Computed properties of Pb2ZrNbO6 (P4/m)

This crystal was modelled from Sr2HfSnO6 (P4/m; itself made from SrHfO3 by substitution) by replacing Hf by Zr, then replacing Sn by Nb, then replacing Sr by Pb.

How was it computed?
We optimised the atoms and lattice with plane-wave PBEsol in GPAW, keeping the symmetry. For comparison we relaxed it with the machine-learned potential MACE-MPA-0.

Computing times, on virtual CPUs of a shared server
Method | k-points | One run
PBEsol (GPAW) | 6×6×8 | 3.1 min on 8 CPUs
revTPSS (VASP) | 6×6×8 | not given
MACE-MPA-0 | n/a | under 1 s on 1 CPU
One run is the wall time to compute the 10-atom cell from scratch, at fixed geometry with those k-points, plus any analysis of its bands, orbitals and charges, which differs between methods.

The density of states is a broadened average over interpolated bands, and can be 20% or more from the value at the Fermi level itself.

Where are the atoms?
data_Pb2ZrNbO6
_symmetry_space_group_name_H-M 'P4/m'
_symmetry_Int_Tables_number 83
_cell_length_a 5.714
_cell_length_b 5.714
_cell_length_c 4.13
_cell_angle_alpha 90
_cell_angle_beta 90
_cell_angle_gamma 90
loop_
_atom_site_label
_atom_site_fract_x
_atom_site_fract_y
_atom_site_fract_z
O1 0.2002 0.2885 0.5
O2 0 0 0
O3 0.5 0.5 0
Pb1 0 0.5 0
Nb1 0 0 0.5
Zr1 0.5 0.5 0.5

What does the calculation predict?
Formation energy (eV/atom): PBEsol gives −2.276, MACE-MPA-0 gives −2.310
Volume per atom (Å³): PBEsol gives 13.48, MACE-MPA-0 gives 14.24
Bulk modulus (GPa): MACE-MPA-0 gives 147
Density of states within 0.4 eV of E_F (states/eV per atom): PBEsol gives 0.32

It has no band gap in PBEsol.

What is known of its stability?
At 0 K, MACE-MPA-0 finds it unstable, with imaginary vibration at the zone centre (down to 97i cm⁻¹).